Relaxed structures: ScCrO3

Films of ScCrO3 with (001) faces were cut to different thicknesses. Each has the bulk's composition, and bare surfaces. The in-plane lattice was held at the bulk's, and all atoms relaxed.

ScCrO3 (Pnma), spin-polarized, not the ground state, relaxed in HSE06:
{"group": "Pnma", "cell": {"a": 5.337, "b": 7.407, "c": 5.02}, "sites": [["Cr", "4a", 0, 0, 0], ["O", "4c", 0.0601, 0.75, 0.1375], ["O", "8d", 0.1913, 0.571, 0.6858], ["Sc", "4c", 0.0706, 0.25, 0.4746]]}

The (001) surface of ScCrO3 (Pnma), 5.0 Å film, spin-polarized, not the ground state, relaxed in HSE06:
20
Lattice="5.3406 0 0 0 7.4095 0 0 0 17.3153" pbc="T T F"
O 0.859 3.99 6.661
O 0.859 7.125 6.661
O 2.374 1.852 6.789
Cr 2.554 0.063 7.43
Cr 2.554 3.642 7.43
Sc 5.324 5.557 7.437
Sc 0.45 1.852 7.505
O 3.14 5.557 7.799
O 4.295 0.552 8.308
O 4.295 3.153 8.308
O 1.625 0.552 9.008
O 1.625 3.153 9.008
O 0.469 5.557 9.516
Sc 3.121 1.852 9.811
Cr 5.224 0.063 9.886
Cr 5.224 3.642 9.886
Sc 2.653 5.557 9.878
O 5.045 1.852 10.526
O 3.529 3.99 10.654
O 3.529 7.125 10.654

The (001) surface of ScCrO3 (Pnma), 5.0 Å film, spin-polarized, not the ground state, relaxed in PBEsol:
20
Lattice="5.3457 0 0 0 7.3387 0 0 0 17.3153" pbc="T T F"
O 0.866 3.936 6.676
O 0.866 7.072 6.676
O 2.399 1.835 6.798
Cr 2.547 0.058 7.459
Sc 0.463 1.835 7.501
Cr 2.547 3.612 7.459
Sc 5.311 5.504 7.457
O 3.141 5.504 7.793
O 4.295 0.543 8.288
O 4.295 3.126 8.288
O 1.622 0.543 9.027
O 1.622 3.126 9.027
O 0.468 5.504 9.522
Sc 3.136 1.835 9.814
Cr 5.219 0.058 9.857
Cr 5.219 3.612 9.857
Sc 2.638 5.504 9.859
O 5.072 1.835 10.518
O 3.539 3.936 10.64
O 3.539 7.072 10.64

The (001) surface of ScCrO3 (Pnma), 5.0 Å film, spin-polarized, not the ground state, relaxed in r2SCAN:
20
Lattice="5.3588 0 0 0 7.4038 0 0 0 17.3153" pbc="T T F"
O 0.861 3.982 6.66
O 0.861 7.124 6.66
O 2.395 1.851 6.781
Cr 2.562 0.06 7.432
Cr 2.562 3.642 7.432
Sc 5.33 5.553 7.439
Sc 0.457 1.851 7.496
O 3.147 5.553 7.799
O 4.31 0.551 8.305
O 4.31 3.15 8.305
O 1.63 0.551 9.011
O 1.63 3.15 9.011
O 0.468 5.553 9.517
Sc 3.136 1.851 9.819
Cr 5.241 0.06 9.883
Cr 5.241 3.642 9.883
Sc 2.651 5.553 9.876
O 5.074 1.851 10.534
O 3.54 3.982 10.656
O 3.54 7.124 10.656

The (001) surface of ScCrO3 (Pnma), 7.5 Å film, spin-polarized, not the ground state, relaxed in HSE06:
30
Lattice="5.3406 0 0 0 7.4095 0 0 0 19.8041" pbc="T T F"
O 0.794 3.905 6.587
O 0.794 7.209 6.587
O 2.375 1.852 6.851
Sc 5.229 5.557 7.239
Cr 2.525 0.005 7.362
Sc 0.401 1.852 7.387
Cr 2.525 3.699 7.362
O 3.143 5.557 7.362
O 4.263 0.537 8.331
O 4.263 3.168 8.331
O 1.668 0.489 8.996
O 1.668 3.216 8.996
O 0.364 5.557 9.221
Sc 3.143 1.852 9.525
Cr 0 0 9.902
Cr 0 3.705 9.902
Sc 2.198 5.557 10.279
O 4.977 1.852 10.583
O 3.672 4.194 10.808
O 3.672 6.921 10.808
O 1.078 4.241 11.473
O 1.078 6.873 11.473
O 2.198 1.852 12.442
Cr 2.815 3.71 12.442
Sc 4.94 5.557 12.417
Cr 2.815 7.404 12.442
Sc 0.111 1.852 12.565
O 2.966 5.557 12.954
O 4.547 0.201 13.217
O 4.547 3.504 13.217

The (001) surface of ScCrO3 (Pnma), 7.5 Å film, spin-polarized, not the ground state, relaxed in PBEsol:
30
Lattice="5.3457 0 0 0 7.3387 0 0 0 19.8041" pbc="T T F"
O 0.811 3.858 6.606
O 0.811 7.15 6.606
O 2.408 1.835 6.871
Sc 5.226 5.504 7.246
O 3.141 5.504 7.346
Sc 0.424 1.835 7.417
Cr 2.524 3.675 7.393
Cr 2.524 7.333 7.393
O 4.276 0.517 8.334
O 4.276 3.152 8.334
O 1.668 0.482 9.021
O 1.668 3.187 9.021
O 0.349 5.504 9.223
Sc 3.166 1.835 9.533
Cr 0 0 9.902
Cr 0 3.669 9.902
Sc 2.18 5.504 10.271
O 4.996 1.835 10.581
O 3.677 4.152 10.783
O 3.677 6.856 10.783
O 1.07 4.186 11.47
O 1.07 6.822 11.47
Cr 2.821 0.006 12.411
Cr 2.821 3.663 12.411
Sc 4.922 5.504 12.387
O 2.204 1.835 12.458
Sc 0.12 1.835 12.558
O 2.937 5.504 12.934
O 4.535 0.189 13.198
O 4.535 3.48 13.198

The (001) surface of ScCrO3 (Pnma), 7.5 Å film, spin-polarized, not the ground state, relaxed in r2SCAN:
30
Lattice="5.3588 0 0 0 7.4038 0 0 0 19.8041" pbc="T T F"
O 0.785 3.902 6.595
O 0.785 7.204 6.595
O 2.377 1.851 6.831
Sc 5.222 5.553 7.244
Cr 2.523 0.011 7.372
Sc 0.391 1.851 7.387
Cr 2.523 3.691 7.372
O 3.126 5.553 7.419
O 4.269 0.539 8.337
O 4.269 3.163 8.337
O 1.673 0.489 9.009
O 1.673 3.213 9.009
O 0.35 5.553 9.217
Sc 3.152 1.851 9.569
Cr 0 0 9.902
Cr 0 3.702 9.902
Sc 2.207 5.553 10.236
O 5.009 1.851 10.587
O 3.686 4.191 10.795
O 3.686 6.915 10.795
O 1.09 4.241 11.467
O 1.09 6.865 11.467
O 2.232 1.851 12.385
Cr 2.835 3.712 12.432
Sc 4.967 5.553 12.417
Cr 2.835 7.393 12.432
Sc 0.137 1.851 12.561
O 2.982 5.553 12.973
O 4.573 0.2 13.209
O 4.573 3.502 13.209

The (001) surface of ScCrO3 (Pnma), 10.0 Å film, spin-polarized, not the ground state, relaxed in HSE06:
40
Lattice="5.3406 0 0 0 7.4095 0 0 0 22.2929" pbc="T T F"
O 0.792 3.924 6.625
O 0.792 7.19 6.625
O 2.33 1.852 6.832
Sc 5.207 5.557 7.301
Cr 2.526 0.041 7.409
Sc 0.35 1.852 7.371
Cr 2.526 3.664 7.409
O 3.078 5.557 7.694
O 4.273 0.55 8.341
O 4.273 3.155 8.341
O 1.735 0.443 9.058
O 1.735 3.262 9.058
O 0.375 5.557 9.225
Sc 3.131 1.852 9.723
Cr 0.022 0.013 9.893
Cr 0.022 3.691 9.893
Sc 2.331 5.557 10.024
O 5.072 1.852 10.589
O 3.748 4.264 10.842
O 3.748 6.85 10.842
O 1.077 4.264 11.451
O 1.077 6.85 11.451
O 2.402 1.852 11.704
Sc 5.002 5.557 12.269
Cr 2.693 0.013 12.4
Cr 2.693 3.691 12.4
Sc 0.46 1.852 12.57
O 3.046 5.557 13.068
O 4.405 0.443 13.235
O 4.405 3.262 13.235
O 1.602 0.55 13.952
O 1.602 3.155 13.952
O 0.408 5.557 14.599
Cr 5.196 0.041 14.884
Sc 3.02 1.852 14.922
Cr 5.196 3.664 14.884
Sc 2.536 5.557 14.992
O 5 1.852 15.461
O 3.463 3.924 15.668
O 3.463 7.19 15.668

The (001) surface of ScCrO3 (Pnma), 10.0 Å film, spin-polarized, not the ground state, relaxed in PBEsol:
40
Lattice="5.3457 0 0 0 7.3387 0 0 0 22.2929" pbc="T T F"
O 0.797 3.877 6.656
O 0.797 7.131 6.656
O 2.354 1.835 6.854
Sc 5.181 5.504 7.32
Cr 2.516 0.034 7.443
Sc 0.365 1.835 7.403
Cr 2.516 3.635 7.443
O 3.07 5.504 7.708
O 4.277 0.532 8.359
O 4.277 3.137 8.359
O 1.741 0.428 9.1
O 1.741 3.241 9.1
O 0.361 5.504 9.236
Sc 3.159 1.835 9.728
Cr 0.02 0.013 9.899
Cr 0.02 3.656 9.899
Sc 2.316 5.504 10.025
O 5.09 1.835 10.596
O 3.756 4.221 10.841
O 3.756 6.787 10.841
O 1.083 4.221 11.452
O 1.083 6.787 11.452
O 2.417 1.835 11.697
Sc 4.989 5.504 12.268
Cr 2.693 0.013 12.393
Cr 2.693 3.656 12.393
Sc 0.486 1.835 12.565
O 3.034 5.504 13.057
O 4.414 0.428 13.193
O 4.414 3.241 13.193
O 1.604 0.532 13.934
O 1.604 3.137 13.934
O 0.398 5.504 14.585
Cr 5.189 0.034 14.85
Cr 5.189 3.635 14.85
Sc 3.038 1.835 14.89
Sc 2.508 5.504 14.973
O 5.027 1.835 15.439
O 3.47 3.877 15.636
O 3.47 7.131 15.636

The (001) surface of ScCrO3 (Pnma), 10.0 Å film, spin-polarized, not the ground state, relaxed in r2SCAN:
40
Lattice="5.3588 0 0 0 7.4038 0 0 0 22.2929" pbc="T T F"
O 0.797 3.924 6.628
O 0.797 7.182 6.628
O 2.35 1.851 6.818
Sc 5.207 5.553 7.304
Cr 2.532 0.04 7.41
Sc 0.36 1.851 7.38
Cr 2.532 3.661 7.41
O 3.073 5.553 7.735
O 4.289 0.544 8.339
O 4.289 3.158 8.339
O 1.738 0.449 9.062
O 1.738 3.253 9.062
O 0.373 5.553 9.226
Sc 3.153 1.851 9.725
Cr 0.022 0.012 9.894
Cr 0.022 3.69 9.894
Sc 2.347 5.553 10.002
O 5.096 1.851 10.592
O 3.758 4.255 10.834
O 3.758 6.851 10.834
O 1.078 4.255 11.458
O 1.078 6.851 11.458
O 2.416 1.851 11.701
Sc 5.026 5.553 12.291
Cr 2.701 0.012 12.399
Cr 2.701 3.69 12.399
Sc 0.474 1.851 12.568
O 3.052 5.553 13.067
O 4.417 0.449 13.231
O 4.417 3.253 13.231
O 1.609 0.544 13.954
O 1.609 3.158 13.954
O 0.394 5.553 14.558
Cr 5.212 0.04 14.883
Sc 3.039 1.851 14.913
Cr 5.212 3.661 14.883
Sc 2.528 5.553 14.988
O 5.029 1.851 15.475
O 3.476 3.924 15.665
O 3.476 7.182 15.665
